Relaxed structures: Fe2PtPd

Biaxial strain was applied to Fe2PtPd in the (100) plane. Positive strain is tensile. The atoms and the rest of the lattice relaxed, so that the only stress is the imposed one.

Fe2PtPd (P4/mmm), spin-polarized, unstable to distortion according to a learned potential, relaxed in PBEsol (Quantum ESPRESSO):
{"group": "P4/mmm", "cell": {"a": 3.793, "c": 3.694}, "sites": [["Fe", "2f", 0, 0.5, 0], ["Pd", "1b", 0, 0, 0.5], ["Pt", "1d", 0.5, 0.5, 0.5]]}

Fe2PtPd (P4/mmm), spin-polarized, unstable to distortion according to a learned potential, relaxed in optB86b-vdW (VASP):
{"group": "P4/mmm", "cell": {"a": 3.817, "c": 3.722}, "sites": [["Fe", "2f", 0, 0.5, 0], ["Pd", "1b", 0, 0, 0.5], ["Pt", "1d", 0.5, 0.5, 0.5]]}

Fe2PtPd (P4/mmm), spin-polarized, unstable to distortion according to a learned potential, relaxed in PBE (CP2K):
{"group": "P4/mmm", "cell": {"a": 3.871, "c": 3.748}, "sites": [["Fe", "2f", 0, 0.5, 0], ["Pd", "1b", 0, 0, 0.5], ["Pt", "1d", 0.5, 0.5, 0.5]]}

Fe2PtPd (P4/mmm), -1% biaxial strain in the (100) plane, spin-polarized, relaxed in PBEsol (Quantum ESPRESSO):
{"group": "Pmmm", "cell": {"a": 3.657, "b": 3.755, "c": 3.836}, "sites": [["Fe", "1c", 0, 0, 0.5], ["Fe", "1e", 0, 0.5, 0], ["Pd", "1b", 0.5, 0, 0], ["Pt", "1h", 0.5, 0.5, 0.5]]}

Fe2PtPd (P4/mmm), -1% biaxial strain in the (100) plane, spin-polarized, relaxed in optB86b-vdW (VASP):
{"group": "Pmmm", "cell": {"a": 3.684, "b": 3.779, "c": 3.861}, "sites": [["Fe", "1c", 0, 0, 0.5], ["Fe", "1e", 0, 0.5, 0], ["Pd", "1b", 0.5, 0, 0], ["Pt", "1h", 0.5, 0.5, 0.5]]}

Fe2PtPd (P4/mmm), -1% biaxial strain in the (100) plane, spin-polarized, relaxed in PBE (CP2K):
{"group": "Pmmm", "cell": {"a": 3.711, "b": 3.832, "c": 3.918}, "sites": [["Fe", "1c", 0, 0, 0.5], ["Fe", "1e", 0, 0.5, 0], ["Pd", "1b", 0.5, 0, 0], ["Pt", "1h", 0.5, 0.5, 0.5]]}

Fe2PtPd (P4/mmm), -2% biaxial strain in the (100) plane, spin-polarized, relaxed in PBEsol (Quantum ESPRESSO):
{"group": "Pmmm", "cell": {"a": 3.62, "b": 3.717, "c": 3.879}, "sites": [["Fe", "1c", 0, 0, 0.5], ["Fe", "1e", 0, 0.5, 0], ["Pd", "1b", 0.5, 0, 0], ["Pt", "1h", 0.5, 0.5, 0.5]]}

Fe2PtPd (P4/mmm), -2% biaxial strain in the (100) plane, spin-polarized, relaxed in optB86b-vdW (VASP):
{"group": "Pmmm", "cell": {"a": 3.647, "b": 3.741, "c": 3.904}, "sites": [["Fe", "1c", 0, 0, 0.5], ["Fe", "1e", 0, 0.5, 0], ["Pd", "1b", 0.5, 0, 0], ["Pt", "1h", 0.5, 0.5, 0.5]]}

Fe2PtPd (P4/mmm), -2% biaxial strain in the (100) plane, spin-polarized, relaxed in PBE (CP2K):
{"group": "Pmmm", "cell": {"a": 3.673, "b": 3.793, "c": 3.965}, "sites": [["Fe", "1c", 0, 0, 0.5], ["Fe", "1e", 0, 0.5, 0], ["Pd", "1b", 0.5, 0, 0], ["Pt", "1h", 0.5, 0.5, 0.5]]}

Fe2PtPd (P4/mmm), -3% biaxial strain in the (100) plane, spin-polarized, relaxed in PBEsol (Quantum ESPRESSO):
{"group": "Pmmm", "cell": {"a": 3.583, "b": 3.679, "c": 3.924}, "sites": [["Fe", "1c", 0, 0, 0.5], ["Fe", "1e", 0, 0.5, 0], ["Pd", "1b", 0.5, 0, 0], ["Pt", "1h", 0.5, 0.5, 0.5]]}

Fe2PtPd (P4/mmm), -3% biaxial strain in the (100) plane, spin-polarized, relaxed in optB86b-vdW (VASP):
{"group": "Pmmm", "cell": {"a": 3.61, "b": 3.702, "c": 3.948}, "sites": [["Fe", "1c", 0, 0, 0.5], ["Fe", "1e", 0, 0.5, 0], ["Pd", "1b", 0.5, 0, 0], ["Pt", "1h", 0.5, 0.5, 0.5]]}

Fe2PtPd (P4/mmm), -3% biaxial strain in the (100) plane, other dimensions held, spin-polarized, relaxed in PBEsol (Quantum ESPRESSO):
{"group": "Pmmm", "cell": {"a": 3.583, "b": 3.679, "c": 3.793}, "sites": [["Fe", "1c", 0, 0, 0.5], ["Fe", "1e", 0, 0.5, 0], ["Pd", "1b", 0.5, 0, 0], ["Pt", "1h", 0.5, 0.5, 0.5]]}

Fe2PtPd (P4/mmm), -3% biaxial strain in the (100) plane, other dimensions held, spin-polarized, relaxed in optB86b-vdW (VASP):
{"group": "Pmmm", "cell": {"a": 3.61, "b": 3.702, "c": 3.817}, "sites": [["Fe", "1c", 0, 0, 0.5], ["Fe", "1e", 0, 0.5, 0], ["Pd", "1b", 0.5, 0, 0], ["Pt", "1h", 0.5, 0.5, 0.5]]}

Fe2PtPd (P4/mmm), -3% biaxial strain in the (100) plane, other dimensions held, spin-polarized, relaxed in PBE (CP2K):
{"group": "Pmmm", "cell": {"a": 3.636, "b": 3.755, "c": 3.871}, "sites": [["Fe", "1c", 0, 0, 0.5], ["Fe", "1e", 0, 0.5, 0], ["Pd", "1b", 0.5, 0, 0], ["Pt", "1h", 0.5, 0.5, 0.5]]}
